Relaxed structures: NbRu5Ge4

In NbRu5Ge4, every Ge atom was replaced by C or Al. Each began in the structure of NbRu5Ge4, and the atoms and the lattice relaxed within its symmetry.

NbRu5Ge4 (P4/mmm), relaxed in LDA (VASP):
{"group": "P4/mmm", "cell": {"a": 2.983, "c": 15.418}, "sites": [["Ge", "2g", 0, 0, 0.2068], ["Ge", "2g", 0, 0, 0.4027], ["Nb", "1a", 0, 0, 0], ["Ru", "1d", 0.5, 0.5, 0.5], ["Ru", "2h", 0.5, 0.5, 0.1155], ["Ru", "2h", 0.5, 0.5, 0.3069]]}

NbRu5Ge4 (P4/mmm), relaxed in LAK (VASP):
{"group": "P4/mmm", "cell": {"a": 3.043, "c": 15.768}, "sites": [["Ge", "2g", 0, 0, 0.2075], ["Ge", "2g", 0, 0, 0.4032], ["Nb", "1a", 0, 0, 0], ["Ru", "1d", 0.5, 0.5, 0.5], ["Ru", "2h", 0.5, 0.5, 0.1171], ["Ru", "2h", 0.5, 0.5, 0.3078]]}

NbRu5Ge4 (P4/mmm), relaxed in HSEsol (our DFT code):
{"group": "P4/mmm", "cell": {"a": 2.97, "c": 15.33}, "sites": [["Ge", "2g", 0, 0, 0.2072], ["Ge", "2g", 0, 0, 0.4029], ["Nb", "1a", 0, 0, 0], ["Ru", "1d", 0.5, 0.5, 0.5], ["Ru", "2h", 0.5, 0.5, 0.1152], ["Ru", "2h", 0.5, 0.5, 0.3068]]}

NbRu5C4 (P4/mmm), unstable to distortion according to a learned potential, relaxed in LDA (VASP):
{"group": "P4/mmm", "cell": {"a": 2.665, "c": 14.784}, "sites": [["C", "2g", 0, 0, 0.2064], ["C", "2g", 0, 0, 0.4009], ["Nb", "1a", 0, 0, 0], ["Ru", "1d", 0.5, 0.5, 0.5], ["Ru", "2h", 0.5, 0.5, 0.1486], ["Ru", "2h", 0.5, 0.5, 0.3284]]}

NbRu5C4 (P4/mmm), unstable to distortion according to a learned potential, relaxed in LAK (VASP):
{"group": "P4/mmm", "cell": {"a": 2.737, "c": 15.263}, "sites": [["C", "2g", 0, 0, 0.1982], ["C", "2g", 0, 0, 0.3972], ["Nb", "1a", 0, 0, 0], ["Ru", "1d", 0.5, 0.5, 0.5], ["Ru", "2h", 0.5, 0.5, 0.1475], ["Ru", "2h", 0.5, 0.5, 0.3313]]}

NbRu5C4 (P4/mmm), unstable to distortion according to a learned potential, relaxed in TM (VASP):
{"group": "P4/mmm", "cell": {"a": 2.689, "c": 14.879}, "sites": [["C", "2g", 0, 0, 0.2055], ["C", "2g", 0, 0, 0.4008], ["Nb", "1a", 0, 0, 0], ["Ru", "1d", 0.5, 0.5, 0.5], ["Ru", "2h", 0.5, 0.5, 0.1474], ["Ru", "2h", 0.5, 0.5, 0.3276]]}

NbRu5Al4 (P4/mmm), relaxed in LDA (VASP):
{"group": "P4/mmm", "cell": {"a": 3.019, "c": 14.845}, "sites": [["Al", "2g", 0, 0, 0.2083], ["Al", "2g", 0, 0, 0.4022], ["Nb", "1a", 0, 0, 0], ["Ru", "1d", 0.5, 0.5, 0.5], ["Ru", "2h", 0.5, 0.5, 0.1047], ["Ru", "2h", 0.5, 0.5, 0.3025]]}

NbRu5Al4 (P4/mmm), relaxed in LAK (VASP):
{"group": "P4/mmm", "cell": {"a": 3.081, "c": 15.109}, "sites": [["Al", "2g", 0, 0, 0.2096], ["Al", "2g", 0, 0, 0.4026], ["Nb", "1a", 0, 0, 0], ["Ru", "1d", 0.5, 0.5, 0.5], ["Ru", "2h", 0.5, 0.5, 0.1046], ["Ru", "2h", 0.5, 0.5, 0.3025]]}

NbRu5Al4 (P4/mmm), relaxed in TM (VASP):
{"group": "P4/mmm", "cell": {"a": 3.038, "c": 14.933}, "sites": [["Al", "2g", 0, 0, 0.2082], ["Al", "2g", 0, 0, 0.4022], ["Nb", "1a", 0, 0, 0], ["Ru", "1d", 0.5, 0.5, 0.5], ["Ru", "2h", 0.5, 0.5, 0.1043], ["Ru", "2h", 0.5, 0.5, 0.3024]]}

NbRu5Al4 (P4/mmm), relaxed in HSEsol (our DFT code):
{"group": "P4/mmm", "cell": {"a": 3.015, "c": 14.812}, "sites": [["Al", "2g", 0, 0, 0.2089], ["Al", "2g", 0, 0, 0.4023], ["Nb", "1a", 0, 0, 0], ["Ru", "1d", 0.5, 0.5, 0.5], ["Ru", "2h", 0.5, 0.5, 0.1027], ["Ru", "2h", 0.5, 0.5, 0.301]]}
